Ga6SeS5 (Cm)

The starting structure is that of GaS (R-3m), with 1/6 of the S replaced by Se in one ordered arrangement.

How was it computed?
We optimised the atoms and lattice with plane-wave PBE+D3(BJ) in GPAW, keeping the symmetry. For comparison we relaxed it with the machine-learned potential SevenNet-l3i5+D3(BJ).

Computing times, on virtual CPUs of a shared server
Method | k-points | One run
PBE+D3(BJ) (GPAW) | 7×7×7 | 3.2 min on 6 CPUs
SevenNet-l3i5+D3(BJ) | n/a | under 1 s on 1 CPU
One run is the wall time to compute the 12-atom cell from scratch, at fixed geometry with those k-points, plus any analysis of its bands, orbitals and charges, which differs between methods.

The formation energy's elemental references include the S8 molecule.

Where are the atoms?
{"space_group": "Cm (No. 8)", "abc_angstrom": [15.636, 3.646, 11.443], "angles": [90, 124.94, 90], "sites": [["S", "2a", 0.6855, 0, 0.0754], ["S", "2a", 0.9778, 0, 0.2552], ["S", "2a", 0.646, 0, 0.5888], ["S", "2a", 0.0227, 0, 0.7476], ["S", "2a", 0.3103, 0, 0.9224], ["Ga", "2a", 0.7342, 0, 0.3122], ["Ga", "2a", 0.928, 0, 0.0172], ["Ga", "2a", 0.4054, 0, 0.6532], ["Ga", "2a", 0.5955, 0, 0.3503], ["Ga", "2a", 0.0688, 0, 0.9824], ["Ga", "2a", 0.2636, 0, 0.6859], ["Se", "2a", 0.3624, 0, 0.4095]]}

What is known of its stability?
At 0 K, SevenNet-l3i5+D3(BJ) finds no imaginary vibration in a supercell of 24 atoms.

What does the calculation predict?
Band gap (eV): PBE+D3(BJ) gives 1.30
Formation energy (eV/atom): PBE+D3(BJ) gives −0.697, SevenNet-l3i5+D3(BJ) gives −0.700
Volume per atom (Å³): PBE+D3(BJ) gives 22.29, SevenNet-l3i5+D3(BJ) gives 22.05
Bulk modulus (GPa): SevenNet-l3i5+D3(BJ) gives 39

In PBE+D3(BJ) the gap is direct; the valence edge is mainly S p; the conduction edge is mainly Ga s and S s.